La3AuAl3Si2 (P-62m)

This crystal was built from La3PdAl3Si2 (P-62m) by replacing Pd by Au.

Structure relaxed by r2SCAN in our DFT code. Relaxed separately: the hybrid HSE06 (our DFT code) and PBEsol (our DFT code).

Computing times, on virtual CPUs of a shared AMD EPYC server
Method | k-points | One run
r2SCAN (our DFT code) | 5×5×7 | 41 s on 1 CPU
PBEsol (our DFT code) | 5×5×7 | 26 s on 1 CPU
MS1 (VASP) | 5×5×7 | not given
LAK (VASP) | 5×5×7 | not given
HSE03 (our DFT code) | 5×5×7 | 58 s on 4 CPUs
HSE06 (our DFT code) | 5×5×7 | 75 s on 4 CPUs
One run is the wall time to compute the 9-atom cell from scratch, at fixed geometry with those k-points, plus any analysis of its bands, orbitals and charges, which differs between methods.

The resistivity is only the part that phonons cause in a perfect, ordered crystal, by the Boltzmann equation with harmonic phonons and no thermal expansion. In tests, half of 74 compounds measured 1.1 to 2 times r2SCAN's value, or 1.2 to 2.1 times PBEsol's, in part from their defects. A quarter measured more, carbides often several times as much, and a few about a third less than was computed. Spin-orbit coupling is left out, and can matter with Au: in tests with Ta, W, Re, Ir and Pt, leaving it out put the resistivity 4 to 36% low. With a mean free path under about 3 nm a real metal's resistivity begins to saturate. That is left out, and may be why PBEsol puts titanium's and vanadium's about 25% high. The mean over directions is the inverse of the mean conductivity, and is near a polycrystal's value. HSE06 tends to make a metal's bands too wide and its moments too large, so a GGA is often nearer to measurement.

The crystal is hexagonal, P-62m (No. 189), with a = 7.292 Å, c = 4.441 Å. Its sites are Al 3g (0, 0.7706, 1/2); Si 2d (1/3, 2/3, 1/2); Au 1a (0, 0, 0); La 3f (0, 0.4179, 0).

Formation energy (eV/atom): r2SCAN gives −0.672, HSE06 gives −0.705, PBEsol gives −0.660
Volume per atom (Å³): r2SCAN gives 22.72, HSE06 gives 22.54, PBEsol gives 21.92
Resistivity from phonons at 300 K (mean over directions), in μΩ cm: PBEsol gives 122
Bulk modulus (GPa): PBEsol gives 80

It has no band gap in r2SCAN. It has none in HSE03 or HSE06 either.

At 0 K, r2SCAN finds an imaginary vibration in a supercell of 108 atoms, which may only come from too few k-points, though PBEsol finds no imaginary vibration in a supercell of 108 atoms.